Relaxed structures: TiSi2O6

The amount of N in TiSi2O6 was varied, by putting it in place of one O atom (next to 2 Si) in cells of 36 and 9 atoms. In each cell the atoms and the lattice relaxed.

N substituting for O (next to 2 Si) in TiSi2O6 (C222), 4.17% N, spin-polarized, relaxed in PBEsol:
36
Lattice="-5.1657 0 -5.8655 5.1479 0 -5.8496 -5.1568 -9.4042 -0.0079" pbc="T T T"
Ti -5.17 -4.728 -8.794
Ti -0.013 -4.649 -8.786
O -4.129 -5.791 -7.778
O -1.07 -3.589 -7.783
O -3.569 -8.381 -7.706
O -1.634 -0.991 -7.699
Si -3.855 -7.061 -6.804
Si -1.32 -2.315 -6.805
O -5.143 -7.371 -5.867
O -0.031 -7.371 -5.856
N -7.744 -6.844 -5.869
O -2.587 -6.712 -5.861
O -2.587 -2.661 -5.861
O 2.569 -2.692 -5.854
O -0.003 -2.034 -5.901
O -5.171 -2.034 -5.822
Si 1.264 -2.378 -4.952
Si -6.397 -7.065 -4.886
Si -1.319 -7.061 -4.919
Si -3.855 -2.315 -4.918
O -1.606 -8.381 -4.017
O -6.124 -5.724 -4.002
O 0.959 -3.68 -4.026
O 1.54 -1.098 -3.987
O -3.541 -0.991 -4.024
O -6.608 -8.313 -3.856
O -1.046 -5.791 -3.945
O -4.105 -3.589 -3.94
Ti 2.518 -0.003 -2.95
Ti -2.527 -0.003 -2.907
O -3.715 -8.313 -2.017
O -4.199 -5.724 -1.872
O -1.549 -1.098 -1.871
O -0.968 -3.68 -1.832
Si -3.926 -7.065 -0.987
Si -1.272 -2.378 -0.905

N substituting for O (next to 2 Si) in TiSi2O6 (C222), 16.7% N, spin-polarized, relaxed in PBEsol:
9
Lattice="-5.2126 0 -0.0157 -2.6063 4.6949 -0.0078 -0.0178 0 -5.9059" pbc="T T T"
Si -6.485 2.334 -4.959
O -6.142 3.674 -4.097
O -1.509 1.097 -3.907
Ti -2.615 0.034 -2.961
O -3.722 1.097 -2.015
O -4.301 3.674 -1.84
Si -3.958 2.334 -0.979
O -5.213 1.946 -0.016
N -2.606 2.588 -0.008
